Relaxed structures: LuSF

Films of LuSF with (11-20) faces were cut to different thicknesses. Each has the bulk's composition, and bare surfaces. The in-plane lattice was held at the bulk's, and all atoms relaxed.

LuSF (R-3m), relaxed in HSE06:
{"group": "R-3m", "cell": {"a": 3.932, "c": 24.936}, "sites": [["F", "6c", 0, 0, 0.1808], ["Lu", "3a", 0, 0, 0], ["Lu", "3b", 0, 0, 0.5], ["S", "6c", 0, 0, 0.391]]}

The (11-20) surface of LuSF (R-3m), 3.9 Å film, relaxed in HSE06:
12
Lattice="8.6165 -0.007 0 -1.7891 6.5714 0 0 0 14.9417" pbc="T T F"
F 3.553 1.856 6.264
F 3.274 4.708 6.264
S 6.754 1.047 6.368
S 0.074 5.518 6.368
Lu 4.308 -0.004 7.077
Lu -0.895 3.286 7.216
Lu 0 0 7.726
Lu 3.414 3.282 7.865
S 0.968 2.232 8.574
S 5.859 4.333 8.574
F 4.169 1.422 8.677
F 2.659 5.142 8.677

The (11-20) surface of LuSF (R-3m), 3.9 Å film, relaxed in PBEsol:
12
Lattice="8.5353 0 0 -1.7669 6.4902 0 0 0 14.9417" pbc="T T F"
F 3.517 1.842 6.257
F 3.251 4.648 6.257
S 6.691 1.021 6.378
S 0.077 5.469 6.378
Lu 4.268 0 7.081
Lu -0.883 3.245 7.194
Lu 0 0 7.747
Lu 3.384 3.245 7.86
S 0.961 2.224 8.564
S 5.808 4.266 8.564
F 4.134 1.403 8.685
F 2.634 5.087 8.685

The (11-20) surface of LuSF (R-3m), 3.9 Å film, relaxed in r2SCAN:
12
Lattice="8.5828 -0.0045 0 -1.7802 6.5388 0 0 0 14.9417" pbc="T T F"
F 3.531 1.855 6.266
F 3.272 4.68 6.266
S 6.725 1.041 6.367
S 0.077 5.494 6.367
Lu 4.291 -0.002 7.072
Lu -0.89 3.269 7.216
Lu 0 0 7.726
Lu 3.401 3.267 7.87
S 0.967 2.224 8.574
S 5.835 4.31 8.574
F 4.162 1.41 8.676
F 2.641 5.124 8.676

The (11-20) surface of LuSF (R-3m), 5.8 Å film, relaxed in HSE06:
18
Lattice="8.6165 -0.007 0 -1.7891 6.5714 0 0 0 16.8835" pbc="T T F"
S 6.922 0.856 6.342
S -0.095 5.708 6.342
F 3.383 1.959 6.598
Lu -0.895 3.286 6.639
F 3.445 4.606 6.598
Lu 4.308 -0.004 6.665
Lu 0 0 8.442
F 4.637 1.158 8.442
S 0.794 2.539 8.442
Lu 3.414 3.282 8.442
S 6.033 4.025 8.442
F 2.191 5.406 8.442
Lu 4.308 -0.004 10.219
Lu -0.895 3.286 10.244
F 3.383 1.959 10.285
F 3.445 4.606 10.285
S 6.922 0.856 10.541
S -0.095 5.708 10.541

The (11-20) surface of LuSF (R-3m), 5.8 Å film, relaxed in PBEsol:
18
Lattice="8.5353 0 0 -1.7669 6.4902 0 0 0 16.8835" pbc="T T F"
S 6.859 0.839 6.381
S -0.091 5.651 6.381
F 3.34 1.945 6.597
F 3.428 4.545 6.597
Lu 4.268 0 6.678
Lu -0.883 3.245 6.663
Lu 0 0 8.442
F 4.593 1.163 8.442
S 0.795 2.515 8.442
Lu 3.384 3.245 8.442
S 5.974 3.975 8.442
F 2.175 5.328 8.442
Lu 4.268 0 10.206
Lu -0.883 3.245 10.22
F 3.34 1.945 10.286
F 3.428 4.545 10.286
S 6.859 0.839 10.503
S -0.091 5.651 10.503

The (11-20) surface of LuSF (R-3m), 5.8 Å film, relaxed in r2SCAN:
18
Lattice="8.5828 -0.0045 0 -1.7802 6.5388 0 0 0 16.8835" pbc="T T F"
S 6.891 0.849 6.358
S -0.088 5.685 6.358
F 3.371 1.958 6.593
F 3.431 4.577 6.593
Lu 4.291 -0.002 6.67
Lu -0.89 3.269 6.65
Lu 0 0 8.442
F 4.607 1.163 8.442
S 0.798 2.529 8.442
Lu 3.401 3.267 8.442
S 6.004 4.006 8.442
F 2.196 5.372 8.442
Lu 4.291 -0.002 10.214
Lu -0.89 3.269 10.233
F 3.371 1.958 10.29
F 3.431 4.577 10.29
S 6.891 0.849 10.525
S -0.088 5.685 10.525

The (11-20) surface of LuSF (R-3m), 7.8 Å film, relaxed in HSE06:
24
Lattice="8.6165 -0.007 0 -1.7891 6.5714 0 0 0 18.8252" pbc="T T F"
S 6.875 0.875 6.323
S -0.048 5.689 6.323
F 3.464 1.958 6.475
F 3.363 4.606 6.475
Lu 4.308 -0.004 6.797
Lu -0.895 3.286 6.768
Lu 0 0 8.14
Lu 3.414 3.282 8.211
S 0.791 2.533 8.502
S 6.036 4.031 8.502
F 4.482 1.193 8.558
F 2.346 5.371 8.558
S 6.931 0.746 10.323
F 3.24 2.086 10.267
F 3.587 4.479 10.267
S -0.103 5.819 10.323
Lu 4.308 -0.004 10.614
Lu -0.895 3.286 10.685
Lu 3.414 3.282 12.029
Lu 0 0 12.057
F 4.258 1.321 12.35
F 2.57 5.244 12.35
S 0.847 2.403 12.502
S 5.98 4.161 12.502

The (11-20) surface of LuSF (R-3m), 7.8 Å film, relaxed in PBEsol:
24
Lattice="8.5353 0 0 -1.7669 6.4902 0 0 0 18.8252" pbc="T T F"
S 6.81 0.864 6.371
S -0.042 5.626 6.371
F 3.418 1.942 6.478
F 3.35 4.548 6.478
Lu 4.268 0 6.818
Lu -0.883 3.245 6.81
Lu 0 0 8.164
Lu 3.384 3.245 8.21
S 0.792 2.509 8.526
S 5.976 3.982 8.526
F 4.45 1.193 8.563
F 2.318 5.297 8.563
S 6.86 0.736 10.299
F 3.201 2.052 10.262
F 3.567 4.439 10.262
S -0.092 5.754 10.299
Lu 4.268 0 10.616
Lu -0.883 3.245 10.661
Lu 0 0 12.015
Lu 3.384 3.245 12.007
F 4.234 1.303 12.348
F 2.535 5.187 12.348
S 0.842 2.381 12.455
S 5.927 4.109 12.455

The (11-20) surface of LuSF (R-3m), 7.8 Å film, relaxed in r2SCAN:
24
Lattice="8.5828 -0.0045 0 -1.7802 6.5388 0 0 0 18.8252" pbc="T T F"
S 6.845 0.868 6.341
S -0.043 5.666 6.341
F 3.453 1.956 6.477
F 3.35 4.579 6.477
Lu 4.291 -0.002 6.804
Lu -0.89 3.269 6.781
Lu 0 0 8.148
Lu 3.401 3.267 8.215
S 0.795 2.524 8.505
S 6.007 4.011 8.505
F 4.463 1.192 8.56
F 2.339 5.342 8.56
S 6.898 0.741 10.32
F 3.229 2.073 10.265
F 3.573 4.461 10.265
S -0.095 5.793 10.32
Lu 4.291 -0.002 10.611
Lu -0.89 3.269 10.677
Lu 0 0 12.044
Lu 3.401 3.267 12.021
F 4.24 1.309 12.348
F 2.563 5.225 12.348
S 0.847 2.397 12.484
S 5.955 4.138 12.484
